Crystal record: Y2Zn (I4/mcm)

Y2Zn was built from Y2Ga (I4/mcm) by replacing Ga by Zn.

Method
Structure relaxed by r2SCAN in our DFT code. Relaxed separately: PBEsol (our DFT code).

Computing times, on virtual CPUs of a shared AMD EPYC server
Method | k-points | One run
r2SCAN (our DFT code) | 7×7×7 | 34 s on 1 CPU
PBEsol (our DFT code) | 7×7×7 | 24 s on 1 CPU
TM (VASP) | 7×7×7 | not given
r2SCAN+rVV10+SOC (our DFT code) | 7×7×7 | 44 s on 2 CPUs
HSE06 (our DFT code) | 6×6×6 | 80 s on 4 CPUs
One run is the wall time to compute the 6-atom cell from scratch, at fixed geometry with those k-points, plus any analysis of its bands, orbitals and charges, which differs between methods.

The plasma energy is the unscreened one, from the bands' slopes on the Fermi surface, which was sampled on a fine grid of its own, and not on the k-mesh. It is not the plasmon's energy, which is shifted by transitions between bands. Among metals that have been measured, Drude fits to optical data mostly come within 10% of such values for simple and noble metals. They are up to about 40% lower for transition metals and their compounds, and lower still for strongly correlated ones. The mean over directions is a root mean square, and can be far from the value in any one direction: here the values in the basal plane and along c differ by a factor of up to 1.9. The product ρλ of resistivity and mean free path follows from the Fermi surface alone, which was sampled on a fine grid of its own, and not on the k-mesh. It assumes one mean free path λ for all electrons, and gives neither ρ nor λ by itself. The smaller it is, the less resistivity a thin film's or wire's surfaces add. As a guide to real films it is rough: among metals that have been measured, fits to resistivity against thickness match it for some, and are larger for most, at times tenfold. The mean over directions is a harmonic one, and can be far from the value in any one direction: here the values in the basal plane and along c differ by a factor of up to 2.2.

Properties
Formation energy (eV/atom): r2SCAN gives −0.202, PBEsol gives −0.156
Volume per atom (Å³): r2SCAN gives 27.07, PBEsol gives 25.76
Drude plasma energy (mean over directions), in eV: r2SCAN gives 2.97, PBEsol gives 2.69
Resistivity times mean free path, ρλ (mean over directions), in 10⁻¹⁶ Ω m²: r2SCAN gives 15.0, PBEsol gives 14.2

It has no band gap in r2SCAN, and the states at the Fermi level are mainly Y d. It has none in HSE06 either.

Stability
At 0 K, PBEsol finds an imaginary vibration in a supercell of 48 atoms, which may only come from too few k-points.

Structure
Tetragonal, I4/mcm (No. 140), with a = 7.171 Å, c = 6.318 Å
Zn 4a (0, 0, 1/4)
Y 8h (0.328, 0.172, 0)